Trigonal PdGeO2 from first principles

This crystal was derived from PdSnO2 (R-3m; itself made from PdCoO2 by substitution) by replacing Sn by Ge.

PBEsol: plane-wave DFT (VASP), gave the structure
PET-OMat-S: machine-learned potential, relaxed for itself

Computing times, on virtual CPUs of a shared server
Method | k-points | One run
PBEsol (VASP) | 12×12×12 | 1.9 min on 1 CPU
PET-OMat-S | n/a | under 1 s on 1 CPU
One run is the wall time to compute the 4-atom cell from scratch, at fixed geometry with those k-points, plus any analysis of its bands, orbitals and charges, which differs between methods.

A machine-learned potential finds that this structure, once disturbed, distorts and gains at least 9 meV per atom. The density of states is a broadened average over interpolated bands, and can be 20% or more from the value at the Fermi level itself. The Fermi velocity is from interpolated bands, which at times puts it 10 to 20% too low.

The crystal is trigonal (R-3m). Its primitive cell in fractional coordinates:
a, b, c = 2.979, 2.979, 6.493 Å; α, β, γ = 90°, 103.26°, 120°
O 0.7759 0.888 0.6639
O 0.2241 0.112 0.3361
Pd 0 0 0
Ge 0 0.5 0.5

Property | PBEsol | PET-OMat-S
Formation energy (eV/atom) | −0.853 | n/a
Volume per atom (Å³) | 12.03 | 12.58
Bulk modulus (GPa) | n/a | 132
Density of states at E_F (states/eV per atom) | 0.63 | n/a
Mean Fermi velocity (10⁵ m/s) | 2.5 | n/a

It has no band gap in PBEsol, and the states at the Fermi level are mainly Pd d.

At 0 K, PET-OMat-S finds it unstable, with imaginary vibration in a supercell of 16 atoms (down to 78i cm⁻¹).